Crystal record: NaNdO2 (R-3m)

NaNdO2 was modelled from RbNdO2 (R-3m) by replacing Rb by Na.

Method
The geometry is from PBEsol (VASP, 520 eV cutoff) under symmetry constraints. Values from the machine-learned potential SevenNet-l3i5 follow a separate relaxation.

Computing times, on virtual CPUs of a shared AMD EPYC server
Method | k-points | One run
PBEsol (VASP) | 13×13×13 | 4.5 min on 8 CPUs
SevenNet-l3i5 | n/a | under 1 s on 1 CPU
One run is the wall time to compute the 4-atom cell from scratch, at fixed geometry with those k-points, plus any analysis of its bands, orbitals and charges, which differs between methods.

PBEsol often misses the gap of magnetic compounds like this one. PBEsol: Without U the 4f levels lie too near the Fermi level. The Fermi velocity is from interpolated bands, which at times puts it 10 to 20% too low. The density of states is a broadened average over interpolated bands, and can be 20% or more from the value at the Fermi level itself. Bulk NaNdO2 was computed with parallel spins. At its relaxed geometry under PBEsol, one antiparallel start ends about 50 meV per magnetic atom higher, and no other order was tried.

Properties
Property | Method and value
Formation energy (eV/atom) | PBEsol gives −2.687, SevenNet-l3i5 gives −2.617
Spin moment per atom (μB) | PBEsol gives 0.75
Volume per atom (Å³) | PBEsol gives 14.73, SevenNet-l3i5 gives 15.78
Bulk modulus (GPa) | SevenNet-l3i5 gives 73
Density of states at E_F (states/eV per atom) | PBEsol gives 1.07
Mean Fermi velocity (10⁵ m/s) | PBEsol gives 0.9

It has no band gap in PBEsol, and the states at the Fermi level are mainly Nd f.

Stability
At 0 K, SevenNet-l3i5 finds no imaginary vibration in a supercell of 32 atoms.

Structure
The crystal is trigonal, R-3m (No. 166, hexagonal axes), with a = 3.514 Å, c = 16.524 Å. Its sites are O 6c (0, 0, 0.2385); Na 3a (0, 0, 0); Nd 3b (0, 0, 1/2).